Computed properties of Fe2NiAl (F-43m)

Fe2NiAl was modelled from Fe2NiGa (F-43m) by replacing Ga by Al.

Method
PBEsol: plane-wave DFT (VASP), gave the structure
PET-OMat-S: machine-learned potential, relaxed for itself
TPSS: meta-GGA DFT (VASP), relaxed for itself

Computing times, on virtual CPUs of a shared Intel Xeon server
Method | k-points | One run
PBEsol (VASP) | 11×11×11 | not given
TPSS (VASP) | 11×11×11 | not given
RPA@PBEsol (VASP) | n/a | not given
PET-OMat-S | n/a | under 1 s on 1 CPU
PBEsol+DMFT (w2dynamics) | 14×14×14 | 13 min on 8 CPUs
One run is the wall time to compute the 4-atom cell from scratch, at fixed geometry with those k-points, plus any analysis of its bands, orbitals and charges, which differs between methods. The RPA's time for a cell covers about twenty starts of its program, on the primitive cell and several k-meshes, which count as one run. DMFT's k-points and times are for primitive cells, which can have fewer atoms, and one run covers its bands and all the iterations of its loop.

The orbital moments come from the runs for the magnetic anisotropy, which add spin-orbit coupling to each method's collinear density on a finer k-mesh than the one listed (in the first method, 14×14×14), with the spins along a cube axis. The element is Fe. Such a moment is a mean over its atoms, is positive along an atom's spin, and counts only what lies near the atom, in a way that differs between programs. In tests, PBEsol's were about right for Ni, but 25 to 40% below the measured ones for Fe and Co. The spins were started parallel, and another order may lie lower.

Structure
The crystal is cubic, F-43m (No. 216), with a = 5.658 Å. Its sites are Fe 4a (0, 0, 0), 4c (1/4, 1/4, 1/4); Ni 4b (0, 0, 1/2); Al 4d (1/4, 1/4, 3/4).

Properties
Method | Formation energy (eV/atom) | Spin moment per atom (μB) | Volume per atom (Å³) | Orbital moment of the most magnetic element (μB)
PBEsol | −0.282 | 1.16 | 11.32 | 0.041
PET-OMat-S | −0.283 | n/a | 11.69 | n/a
TPSS | −0.293 | 1.20 | 11.51 | n/a

It has no band gap in PBEsol, and the states at the Fermi level are mainly Fe d and Ni d. LDA in the program GPAW has no result, as it didn't converge within the allowed steps. Dynamical mean-field theory (PBEsol+DMFT in w2dynamics; U = 6.6 eV and J = 0.82 eV on Fe d; U = 8.5 eV and J = 0.93 eV on Ni d) describes the paramagnet at 600 K. Such results depend on U and J. The paramagnet is a bad metal, in which d electrons of Fe scatter too strongly to form quasiparticles, so it has no mass enhancement. It has unscreened d moments of up to 2.3 μB.

Experiment
The measured lattice constant a is 5.778 Å (Zhang et al., 2013), while PBEsol gives 5.658 Å. The measured saturation moment per atom is 1.115 μB (Zhang et al., 2013; it includes the orbital moment), while PBEsol gives 1.16 μB.

Stability
At 0 K, PET-OMat-S finds no imaginary vibration in a supercell of 32 atoms. The RPA's numerical error is about 5 meV per atom in a crystal with a clear gap and 15 in one without (40 in a magnetic metal), or at times three times that, so it doesn't resolve smaller differences. Its formation energies count from magnetic elements whose own energies can be 0.1 to 0.2 eV per atom off. In RPA@PBEsol (VASP), at the PBEsol geometry and so with some strain energy, this crystal's formation energy from the elements is −0.258 eV/atom.